V4CrCN4 (I4mm)

V4CrCN4 was derived from Ti4CrCN4 (I4mm; itself made from TiN by substitution) by replacing Ti by V.

PBEsol: plane-wave DFT (VASP), gave the structure
SevenNet-l3i5: machine-learned potential, relaxed for itself

Computing times, on virtual CPUs of a shared Intel Xeon server
Method | k-points | One run
PBEsol (VASP) | 11×11×11 | not given
r2SCAN (VASP) | 11×11×11 | not given
SevenNet-l3i5 | n/a | 1 s on 1 CPU
PBEsol+DMFT (w2dynamics) | 12×12×12 | 16 min on 16 CPUs
One run is the wall time to compute the 10-atom cell from scratch, at fixed geometry with those k-points, plus any analysis of its bands, orbitals and charges, which differs between methods. DMFT's k-points and times are for primitive cells, which can have fewer atoms, and one run covers its bands and all the iterations of its loop.

A machine-learned potential finds that this structure, once disturbed, distorts and gains at least 5 meV per atom. The formation energy's elemental references include diamond-cubic C. The density of states is a broadened average over interpolated bands, and can be 20% or more from the value at the Fermi level itself. The spins were started parallel, and another order may lie lower.

data_V4CrCN4
_symmetry_space_group_name_H-M 'I4mm'
_symmetry_Int_Tables_number 107
_cell_length_a 2.881
_cell_length_b 2.881
_cell_length_c 20.539
_cell_angle_alpha 90
_cell_angle_beta 90
_cell_angle_gamma 90
loop_
_atom_site_label
_atom_site_fract_x
_atom_site_fract_y
_atom_site_fract_z
C1 0 0 0.5006
N1 0 0 0.1019
N2 0 0 0.6975
N3 0 0 0.3012
N4 0 0 0.899
V1 0 0 0.0003
V2 0 0 0.5967
V3 0 0 0.794
V4 0 0 0.4053
Cr1 0 0 0.2036

At 0 K, SevenNet-l3i5 finds it unstable, with imaginary vibration at the zone centre (down to 82i cm⁻¹).

Property | PBEsol | SevenNet-l3i5
Formation energy (eV/atom) | −0.946 | −0.811
Spin moment per atom (μB) | 0.16 | n/a
Volume per atom (Å³) | 8.53 | 8.81
Density of states at E_F (states/eV per atom) | 0.64 | n/a

It has no band gap in PBEsol, and the states at the Fermi level are mainly V d. Dynamical mean-field theory (PBEsol+DMFT in w2dynamics; U = 5.7 eV and J = 0.7 eV on Cr d; U = 5.8 eV and J = 0.64 eV on V d; a static U of 6 eV on N p) describes the paramagnet at 600 K. Such results depend on U and J, and some true Mott insulators stay metals. The paramagnet is a bad metal, in which d electrons of Cr scatter too strongly to form quasiparticles, so it has no mass enhancement. It has unscreened d moments of up to 1.7 μB.